Crystal record: Ca2CrPO6 (Cmc21)

The starting structure is that of Ca2BiAsO6 (Cmc21), with Bi replaced by Cr, and As replaced by P.

Method
VASP relaxed the atoms and the lattice in PBE+U, with PBE PAW potentials (O, P, Ca_pv, Cr_pv), a 520 eV cutoff, Gaussian smearing of 0.05 eV, U = 3.7 eV on Cr d and 3×3×4 k-points along the computed cell's own vectors. r2SCAN was run once at that geometry, with no U, from the same starting spins. Its potential for Cr has the 3p shell in the core. The spins are collinear and spin–orbit coupling is left out, so no moment has an orbital part. An atom's moment is the part within a sphere round it, so the atoms' moments needn't add up to the cell's. In a test, such moments on V to Ni lay typically 0.2 to 0.4 μB from measured ordered moments. In a test, a search of spin orders like the one below ended with antiparallel spins for three in four known antiferromagnets, and with parallel ones for seven in eight ferromagnets.

Computing times, on virtual CPUs of a shared Intel Xeon server
Method | k-points | Work | Runs | Total CPU time
PBE+U (VASP) | 3×3×4 | 1 cell of 20 atoms, relaxed | 11 | 2.6 h
r2SCAN (VASP) | 3×3×4 | 1 cell of 20 atoms, fixed geometry | 1 | 66 min
A total includes any relaxation, mostly from another method's geometry, and further runs for band edges, spin states, other properties or references, whose cells and meshes can differ.

A machine-learned potential finds that the relaxed structure, once disturbed, distorts and gains about 12 meV per atom or more. The PBE+U formation energy is against the pure elements, each relaxed by the same method but with no U on Cr. It includes the fitted corrections of Wang et al. (2021) that the Materials Project uses: −0.687 eV for each O and −1.999 eV for each Cr. In a test on known compounds, such values lay typically 0.05 eV per atom from measured enthalpies, and over 0.18 in one case of ten. It doesn't show whether the crystal is stable against other compounds.

Structure
The crystal is orthorhombic (Cmc21). Its 20-atom cell in JSON:
{"lattice_angstrom": [[4.4724, -5.726, 0.0], [4.4724, 5.726, 0.0], [0.0, 0.0, 5.3479]], "species": ["O", "O", "O", "O", "O", "O", "O", "O", "O", "O", "O", "O", "P", "P", "Ca", "Ca", "Ca", "Ca", "Cr", "Cr"], "fractional": [[0.3404, 0.3704, 0.5114], [0.11, 0.6071, 0.0728], [0.6071, 0.11, 0.5728], [0.6296, 0.6596, 0.5114], [0.8125, 0.1875, 0.9696], [0.6596, 0.6296, 0.0114], [0.1875, 0.8125, 0.4696], [0.3704, 0.3404, 0.0114], [0.9367, 0.0633, 0.5637], [0.89, 0.3929, 0.5728], [0.0633, 0.9367, 0.0637], [0.3929, 0.89, 0.0728], [0.1898, 0.8102, 0.1798], [0.8102, 0.1898, 0.6798], [0.0829, 0.3077, 0.2361], [0.6923, 0.9171, 0.2361], [0.3077, 0.0829, 0.7361], [0.9171, 0.6923, 0.7361], [0.4563, 0.5437, 0.7724], [0.5437, 0.4563, 0.2724]]}

Spin moments in μB, in the same order of atoms:
PBE+U: −0.01 0.00 0.00 −0.01 0.00 0.01 0.00 0.01 0.00 0.00 0.00 0.00 0.00 0.00 0.00 0.00 0.00 0.00 2.89 −2.89
r2SCAN: −0.01 0.00 0.00 −0.01 0.00 0.01 0.00 0.01 0.00 0.00 0.00 0.00 0.00 0.00 0.00 0.00 0.00 0.00 2.79 −2.79

Results
Property | Method and value
Net spin moment of the 20-atom cell | PBE+U gives 0.00 μB, r2SCAN gives 0.00 μB
Formation energy | PBE+U gives −2.958 eV/atom
Volume | PBE+U gives 13.70 Å³ per atom

In PBE+U the state given has antiparallel spins that cancel, and a gap at the computed k-points. Its spins started with sizes of 4 μB on Cr. The crystal was first relaxed from a start with parallel spins, and one other pattern of signs was then tried at that geometry. That lay 178 meV per atom of Cr below the first state, so it was relaxed in its turn and is the one given. The first had parallel spins, with a net moment of 6.00 μB for this cell. An order that wasn't tried may lie lower. The relaxation kept the symmetry of the atoms and their starting spins. Any distortions of under 0.02 Å were then averaged out.